Computed properties of ScNi8P2 (C2/m)

The starting structure is a calculated one, made by putting other elements into a structure from the Materials Project or the Crystallography Open Database and relaxing it with the learned potential PET-OMat.

We optimised the atoms and lattice with plane-wave r2SCAN in our DFT code, keeping the symmetry. We then ran the hybrid HSE06 (our DFT code) on the result. For comparison we relaxed it with PBEsol (our DFT code).

Computing times, on virtual CPUs of a shared AMD EPYC server
Method | k-points | One run
r2SCAN (our DFT code) | 10×10×10 | 2.6 min on 2 CPUs
r2SCAN (VASP) | 10×10×10 | not given
PBEsol (our DFT code) | 10×10×10 | 1.9 min on 2 CPUs
r2SCAN+rVV10 (our DFT code) | 10×10×10 | 2 min on 4 CPUs
HSE06 (our DFT code) | 10×10×10 | 2.2 min on 16 CPUs
One run is the wall time to compute the 11-atom cell from scratch, at fixed geometry with those k-points, plus any analysis of its bands, orbitals and charges, which differs between methods.

The properties listed below are for a state with no moment on Ni. The formation energy's elemental references include orthorhombic P. HSE06 tends to make a metal's bands too wide and its moments too large, so a GGA is often nearer to measurement. The density of states is a broadened average over interpolated bands, and can be 20% or more from the value at the Fermi level itself.

data_ScNi8P2
_symmetry_space_group_name_H-M 'C2/m'
_symmetry_Int_Tables_number 12
_cell_length_a 10.531
_cell_length_b 3.599
_cell_length_c 8.364
_cell_angle_alpha 90
_cell_angle_beta 126.44
_cell_angle_gamma 90
loop_
_atom_site_label
_atom_site_fract_x
_atom_site_fract_y
_atom_site_fract_z
P1 0.4301 0 0.195
Sc1 0 0 0
Ni1 0.0369 0 0.3829
Ni2 0.7567 0 0.115
Ni3 0.3177 0 0.6492
Ni4 0.3401 0 0.3669

Formation energy (eV/atom): r2SCAN gives −0.511, PBEsol gives −0.562
Volume per atom (Å³): r2SCAN gives 11.59, PBEsol gives 11.48
Bulk modulus (GPa): PBEsol gives 203
Density of states within 0.4 eV of E_F (states/eV per atom): r2SCAN gives 0.78, HSE06 gives 0.47, PBEsol gives 0.83
Shear modulus (GPa): PBEsol gives 76
Debye temperature from elasticity (K): PBEsol gives 469

It has no band gap in r2SCAN, and the states at the Fermi level are mainly Ni d. It has none in HSE06 either.

At 0 K, PBEsol finds no imaginary vibration at the zone centre.